Relaxed structures: SnGeSi2O8

In SnGeSi2O8, one Sn atom in 4 was replaced by V, Fe or Bi. All runs used one cell of 48 atoms, in which the atoms and the lattice relaxed.

V substituting for Sn in SnGeSi2O8 (P2), 1 in 4, spin-polarized, relaxed in HSE06:
{"group": "C2", "cell": {"a": 12.64, "b": 10.462, "c": 8.583, "beta": 131.58}, "sites": [["Ge", "4c", 0, 0.4182, 0.7486], ["Ge", "4c", 0.0014, 0.9207, 0.2538], ["O", "4c", 0.0894, 0.3096, 0.6991], ["O", "4c", 0.0911, 0.0629, 0.7356], ["O", "4c", 0.0928, 0.3136, 0.206], ["O", "4c", 0.093, 0.8152, 0.7047], ["O", "4c", 0.0952, 0.8142, 0.208], ["O", "4c", 0.0965, 0.554, 0.2477], ["O", "4c", 0.0972, 0.0532, 0.2479], ["O", "4c", 0.0978, 0.5533, 0.7498], ["O", "4c", 0.1665, 0.4419, 0.5405], ["O", "4c", 0.1667, 0.9441, 0.0352], ["O", "4c", 0.1691, 0.4432, 0.0424], ["O", "4c", 0.1697, 0.9416, 0.5412], ["O", "4c", 0.1732, 0.1906, 0.5566], ["O", "4c", 0.1797, 0.1945, 0.0573], ["O", "4c", 0.1805, 0.6951, 0.0592], ["O", "4c", 0.1807, 0.6936, 0.5582], ["Si", "4c", 0.2473, 0.3285, 0.7468], ["Si", "4c", 0.2475, 0.0758, 0.995], ["Si", "4c", 0.2487, 0.0752, 0.5013], ["Si", "4c", 0.2497, 0.3308, 0.2503], ["Sn", "2a", 0, 0.1635, 0], ["Sn", "2a", 0, 0.6652, 0], ["Sn", "2b", 0, 0.6631, 0.5], ["V", "2b", 0, 0.1683, 0.5]]}

V substituting for Sn in SnGeSi2O8 (P2), 1 in 4, spin-polarized, relaxed in PBEsol:
{"group": "C2", "cell": {"a": 12.692, "b": 10.503, "c": 8.611, "beta": 131.46}, "sites": [["Ge", "4c", 0.0004, 0.4178, 0.7491], ["Ge", "4c", 0.0014, 0.9206, 0.2541], ["O", "4c", 0.0897, 0.3088, 0.6995], ["O", "4c", 0.0911, 0.0628, 0.7353], ["O", "4c", 0.0931, 0.3127, 0.2068], ["O", "4c", 0.0934, 0.8144, 0.7054], ["O", "4c", 0.0955, 0.8137, 0.2089], ["O", "4c", 0.0967, 0.5536, 0.2476], ["O", "4c", 0.098, 0.0527, 0.2485], ["O", "4c", 0.0987, 0.553, 0.7507], ["O", "4c", 0.1662, 0.4427, 0.5407], ["O", "4c", 0.1665, 0.9448, 0.0358], ["O", "4c", 0.1693, 0.4439, 0.0434], ["O", "4c", 0.1699, 0.9423, 0.5421], ["O", "4c", 0.1731, 0.1912, 0.5565], ["O", "4c", 0.1795, 0.1954, 0.0563], ["O", "4c", 0.1808, 0.6958, 0.0594], ["O", "4c", 0.1808, 0.6943, 0.5579], ["Si", "4c", 0.2471, 0.0757, 0.9944], ["Si", "4c", 0.2471, 0.3286, 0.7464], ["Si", "4c", 0.2489, 0.0752, 0.5017], ["Si", "4c", 0.2497, 0.3307, 0.2505], ["Sn", "2a", 0, 0.1627, 0], ["Sn", "2a", 0, 0.6651, 0], ["Sn", "2b", 0, 0.6624, 0.5], ["V", "2b", 0, 0.1685, 0.5]]}

V substituting for Sn in SnGeSi2O8 (P2), 1 in 4, spin-polarized, relaxed in r2SCAN:
{"group": "C2", "cell": {"a": 12.664, "b": 10.485, "c": 8.595, "beta": 131.52}, "sites": [["Ge", "4c", 0.0001, 0.4181, 0.7487], ["Ge", "4c", 0.0014, 0.9207, 0.2538], ["O", "4c", 0.0898, 0.3096, 0.7], ["O", "4c", 0.0915, 0.0624, 0.7363], ["O", "4c", 0.0929, 0.3133, 0.2064], ["O", "4c", 0.0931, 0.815, 0.7051], ["O", "4c", 0.0951, 0.8141, 0.2083], ["O", "4c", 0.0967, 0.5539, 0.2479], ["O", "4c", 0.0975, 0.0531, 0.2484], ["O", "4c", 0.0981, 0.5533, 0.7502], ["O", "4c", 0.1663, 0.442, 0.5407], ["O", "4c", 0.1667, 0.9442, 0.0358], ["O", "4c", 0.1691, 0.4433, 0.0428], ["O", "4c", 0.1697, 0.9417, 0.5417], ["O", "4c", 0.1738, 0.1909, 0.5568], ["O", "4c", 0.1797, 0.1946, 0.057], ["O", "4c", 0.1806, 0.6951, 0.0593], ["O", "4c", 0.1808, 0.6937, 0.5581], ["Si", "4c", 0.2473, 0.3287, 0.7468], ["Si", "4c", 0.2476, 0.076, 0.9952], ["Si", "4c", 0.2488, 0.0755, 0.5015], ["Si", "4c", 0.2497, 0.331, 0.2504], ["Sn", "2a", 0, 0.1632, 0], ["Sn", "2a", 0, 0.6651, 0], ["Sn", "2b", 0, 0.663, 0.5], ["V", "2b", 0, 0.1681, 0.5]]}

Fe substituting for Sn in SnGeSi2O8 (P2), 1 in 4, spin-polarized, relaxed in HSE06:
{"group": "C2", "cell": {"a": 12.575, "b": 10.507, "c": 8.581, "beta": 131.46}, "sites": [["Fe", "2b", 0, 0.1697, 0.5], ["Ge", "4c", 0.0008, 0.921, 0.2547], ["Ge", "4c", 0.0008, 0.419, 0.7506], ["O", "4c", 0.0908, 0.3127, 0.7033], ["O", "4c", 0.0919, 0.0594, 0.7373], ["O", "4c", 0.0926, 0.3136, 0.2061], ["O", "4c", 0.0931, 0.8139, 0.7043], ["O", "4c", 0.0969, 0.0524, 0.2466], ["O", "4c", 0.0969, 0.8137, 0.21], ["O", "4c", 0.0982, 0.5544, 0.2483], ["O", "4c", 0.0982, 0.5548, 0.7518], ["O", "4c", 0.1662, 0.1906, 0.552], ["O", "4c", 0.1663, 0.4424, 0.5405], ["O", "4c", 0.1666, 0.9438, 0.0356], ["O", "4c", 0.1686, 0.4436, 0.0429], ["O", "4c", 0.1697, 0.9408, 0.5406], ["O", "4c", 0.1799, 0.1946, 0.058], ["O", "4c", 0.1814, 0.6955, 0.0608], ["O", "4c", 0.1816, 0.6925, 0.5572], ["Si", "4c", 0.2466, 0.0766, 0.9928], ["Si", "4c", 0.2474, 0.3316, 0.7515], ["Si", "4c", 0.2485, 0.0715, 0.4986], ["Si", "4c", 0.2492, 0.331, 0.2498], ["Sn", "2a", 0, 0.1634, 0], ["Sn", "2a", 0, 0.6659, 0], ["Sn", "2b", 0, 0.6623, 0.5]]}

Fe substituting for Sn in SnGeSi2O8 (P2), 1 in 4, spin-polarized, relaxed in PBEsol:
{"group": "C2", "cell": {"a": 12.625, "b": 10.544, "c": 8.608, "beta": 131.33}, "sites": [["Fe", "2b", 0, 0.1696, 0.5], ["Ge", "4c", 0.0009, 0.9207, 0.2551], ["Ge", "4c", 0.0011, 0.4187, 0.7507], ["O", "4c", 0.0911, 0.3119, 0.7042], ["O", "4c", 0.0917, 0.0596, 0.7366], ["O", "4c", 0.0929, 0.3127, 0.207], ["O", "4c", 0.0935, 0.8131, 0.705], ["O", "4c", 0.0973, 0.8131, 0.211], ["O", "4c", 0.0976, 0.0521, 0.2473], ["O", "4c", 0.0984, 0.5542, 0.2483], ["O", "4c", 0.099, 0.5546, 0.7527], ["O", "4c", 0.166, 0.4432, 0.5407], ["O", "4c", 0.166, 0.1908, 0.5525], ["O", "4c", 0.1663, 0.9446, 0.0361], ["O", "4c", 0.1689, 0.4443, 0.044], ["O", "4c", 0.17, 0.9415, 0.5415], ["O", "4c", 0.1797, 0.1954, 0.0572], ["O", "4c", 0.1818, 0.6934, 0.557], ["O", "4c", 0.1819, 0.696, 0.0613], ["Si", "4c", 0.2461, 0.0763, 0.9923], ["Si", "4c", 0.2468, 0.3312, 0.7504], ["Si", "4c", 0.2484, 0.0721, 0.4992], ["Si", "4c", 0.2493, 0.331, 0.25], ["Sn", "2a", 0, 0.1627, 0], ["Sn", "2a", 0, 0.6657, 0], ["Sn", "2b", 0, 0.6615, 0.5]]}

Fe substituting for Sn in SnGeSi2O8 (P2), 1 in 4, spin-polarized, relaxed in r2SCAN:
{"group": "C2", "cell": {"a": 12.597, "b": 10.528, "c": 8.592, "beta": 131.41}, "sites": [["Fe", "2b", 0, 0.1694, 0.5], ["Ge", "4c", 0.0008, 0.9209, 0.2546], ["Ge", "4c", 0.0008, 0.419, 0.7505], ["O", "4c", 0.0911, 0.3127, 0.7042], ["O", "4c", 0.0921, 0.0592, 0.7376], ["O", "4c", 0.0927, 0.3133, 0.2066], ["O", "4c", 0.0933, 0.8137, 0.7048], ["O", "4c", 0.097, 0.8135, 0.2104], ["O", "4c", 0.0972, 0.0523, 0.2471], ["O", "4c", 0.0984, 0.5543, 0.2485], ["O", "4c", 0.0985, 0.5548, 0.7522], ["O", "4c", 0.1662, 0.4425, 0.5407], ["O", "4c", 0.1664, 0.9439, 0.0361], ["O", "4c", 0.1667, 0.1906, 0.5523], ["O", "4c", 0.1686, 0.4437, 0.0434], ["O", "4c", 0.1698, 0.9409, 0.541], ["O", "4c", 0.1798, 0.1946, 0.0576], ["O", "4c", 0.1816, 0.6955, 0.061], ["O", "4c", 0.1817, 0.6926, 0.557], ["Si", "4c", 0.2465, 0.0769, 0.9929], ["Si", "4c", 0.2471, 0.3314, 0.7509], ["Si", "4c", 0.2483, 0.072, 0.4989], ["Si", "4c", 0.2492, 0.3314, 0.2498], ["Sn", "2a", 0, 0.1632, 0], ["Sn", "2a", 0, 0.6658, 0], ["Sn", "2b", 0, 0.6621, 0.5]]}

Bi substituting for Sn in SnGeSi2O8 (P2), 1 in 4, spin-polarized, relaxed in HSE06:
{"group": "C2", "cell": {"a": 12.693, "b": 10.543, "c": 8.704, "beta": 131.23}, "sites": [["Bi", "2b", 0, 0.1525, 0.5], ["Ge", "4c", 0, 0.4189, 0.2502], ["Ge", "4c", 0.0038, 0.9186, 0.7598], ["O", "4c", 0.0908, 0.8133, 0.2037], ["O", "4c", 0.0935, 0.3141, 0.2058], ["O", "4c", 0.0936, 0.8155, 0.7067], ["O", "4c", 0.0945, 0.5547, 0.7436], ["O", "4c", 0.0948, 0.316, 0.7066], ["O", "4c", 0.0964, 0.5537, 0.2489], ["O", "4c", 0.0968, 0.0559, 0.2503], ["O", "4c", 0.106, 0.0496, 0.7727], ["O", "4c", 0.1645, 0.442, 0.035], ["O", "4c", 0.166, 0.9454, 0.5402], ["O", "4c", 0.1683, 0.4431, 0.5384], ["O", "4c", 0.1696, 0.9408, 0.05], ["O", "4c", 0.1788, 0.6918, 0.0565], ["O", "4c", 0.1792, 0.694, 0.5587], ["O", "4c", 0.182, 0.1945, 0.0638], ["O", "4c", 0.1887, 0.1984, 0.5635], ["Si", "4c", 0.2444, 0.5768, 0.9889], ["Si", "4c", 0.2479, 0.5748, 0.4999], ["Si", "4c", 0.2494, 0.3332, 0.2484], ["Si", "4c", 0.25, 0.8322, 0.2529], ["Sn", "2a", 0, 0.1643, 0], ["Sn", "2a", 0, 0.6617, 0], ["Sn", "2b", 0, 0.6671, 0.5]]}

Bi substituting for Sn in SnGeSi2O8 (P2), 1 in 4, spin-polarized, relaxed in PBEsol:
{"group": "C2", "cell": {"a": 12.746, "b": 10.576, "c": 8.74, "beta": 131.08}, "sites": [["Bi", "2b", 0, 0.1509, 0.5], ["Ge", "4c", 0.0003, 0.4184, 0.2508], ["Ge", "4c", 0.0038, 0.9182, 0.7601], ["O", "4c", 0.0911, 0.8124, 0.204], ["O", "4c", 0.0938, 0.3135, 0.2062], ["O", "4c", 0.0939, 0.8148, 0.7074], ["O", "4c", 0.0948, 0.5543, 0.7436], ["O", "4c", 0.0952, 0.3152, 0.7075], ["O", "4c", 0.0971, 0.5533, 0.2497], ["O", "4c", 0.0972, 0.0557, 0.2509], ["O", "4c", 0.1069, 0.049, 0.7735], ["O", "4c", 0.1642, 0.443, 0.0351], ["O", "4c", 0.1656, 0.9465, 0.5406], ["O", "4c", 0.1684, 0.4438, 0.5392], ["O", "4c", 0.1696, 0.9418, 0.0507], ["O", "4c", 0.179, 0.6928, 0.0565], ["O", "4c", 0.1794, 0.6952, 0.5587], ["O", "4c", 0.1821, 0.1955, 0.0633], ["O", "4c", 0.1891, 0.1994, 0.5629], ["Si", "4c", 0.2442, 0.5766, 0.9885], ["Si", "4c", 0.2479, 0.5751, 0.5], ["Si", "4c", 0.2494, 0.3331, 0.2483], ["Si", "4c", 0.25, 0.3317, 0.7473], ["Sn", "2a", 0, 0.1636, 0], ["Sn", "2a", 0, 0.6605, 0], ["Sn", "2b", 0, 0.6666, 0.5]]}

Bi substituting for Sn in SnGeSi2O8 (P2), 1 in 4, spin-polarized, relaxed in r2SCAN:
{"group": "C2", "cell": {"a": 12.718, "b": 10.565, "c": 8.721, "beta": 131.18}, "sites": [["Bi", "2b", 0, 0.1513, 0.5], ["Ge", "4c", 0.0001, 0.4187, 0.7499], ["Ge", "4c", 0.0043, 0.9184, 0.7609], ["O", "4c", 0.0908, 0.8129, 0.2041], ["O", "4c", 0.0935, 0.3139, 0.2061], ["O", "4c", 0.0938, 0.8154, 0.7072], ["O", "4c", 0.0948, 0.5546, 0.7438], ["O", "4c", 0.0951, 0.3158, 0.7072], ["O", "4c", 0.0965, 0.5536, 0.2493], ["O", "4c", 0.097, 0.0558, 0.2509], ["O", "4c", 0.1069, 0.0492, 0.7742], ["O", "4c", 0.1642, 0.4421, 0.035], ["O", "4c", 0.1661, 0.9456, 0.5409], ["O", "4c", 0.1683, 0.4432, 0.5387], ["O", "4c", 0.1695, 0.9407, 0.0508], ["O", "4c", 0.1788, 0.6918, 0.0562], ["O", "4c", 0.1792, 0.6941, 0.5585], ["O", "4c", 0.1821, 0.1948, 0.0637], ["O", "4c", 0.1892, 0.1987, 0.5635], ["Si", "4c", 0.2441, 0.5777, 0.9885], ["Si", "4c", 0.2477, 0.5752, 0.4998], ["Si", "4c", 0.2493, 0.3336, 0.2483], ["Si", "4c", 0.2498, 0.3324, 0.7464], ["Sn", "2a", 0, 0.1641, 0], ["Sn", "2a", 0, 0.6612, 0], ["Sn", "2b", 0, 0.667, 0.5]]}
